In4GaB2As7 (Imm2)

The starting structure is that of InAs (F-43m), with 2/7 of the In replaced by B and 1/7 of the In replaced by Ga in one ordered arrangement.

How was it computed?
The geometry is from r2SCAN (VASP, 520 eV cutoff) under symmetry constraints. Single-point runs followed with the hybrid HSE06 (VASP). Values from PBEsol (VASP) follow a separate relaxation.

Computing times, on virtual CPUs of a shared Intel Xeon server
Method | k-points | One run
r2SCAN (VASP) | 6×6×6 | 3.4 min on 8 CPUs
PBEsol (VASP) | 6×6×6 | 3.8 min on 6 CPUs
r2SCAN+rVV10 (VASP) | 6×6×6 | 16 min on 2 CPUs
TASK (VASP) | 6×6×6 | 48 min on 2 CPUs
HSEsol (VASP) | 3×3×3 | 5 min on 16 CPUs
HSE06 (VASP) | 3×3×3 | 4.5 min on 16 CPUs
One run is the wall time to compute the 14-atom cell from scratch, at fixed geometry with those k-points, plus any analysis of its bands, orbitals and charges, which differs between methods.

What does the calculation predict?
Band gap (eV): r2SCAN gives 0.07, HSE06 gives 0.50, PBEsol gives 0.00
Formation energy (eV/atom): r2SCAN gives −0.121, PBEsol gives 0.017
Volume per atom (Å³): r2SCAN gives 22.83, PBEsol gives 22.53

The r2SCAN gap is so narrow that the bands may be crossed or inverted. The tight-binding model GFN1-xTB has no result, as it failed a test of convergence.

What is known of its stability?
At 0 K, the machine-learned potential MACE-MPA-0 finds no imaginary vibration in a supercell of 56 atoms.

Where are the atoms?
The crystal is orthorhombic (Imm2). Its primitive cell in extended XYZ format, in Å:
14
Lattice="-3.9793 0 0 0 0 -5.6698 1.9897 -14.167 -2.8349" pbc="T T T"
B 0 -12.451 -6.988
B -1.99 -1.716 -4.153
Ga 0 0 -1.363
As 0 -10.696 -5.864
As -1.99 -12.383 -8.146
As -1.99 0 -2.91
As 0 -1.784 -5.311
As -1.99 -3.471 -3.029
As 0 -6.055 -5.902
As -1.99 -8.112 -3.067
In -1.99 -10.439 -4.225
In 0 -3.728 -1.39
In -1.99 -5.787 -4.301
In 0 -8.38 -7.136

In has 4 As at 2.57 to 2.64 Å; Ga has 4 As at 2.48 to 2.52 Å; B has 4 As at 2.08 to 2.30 Å.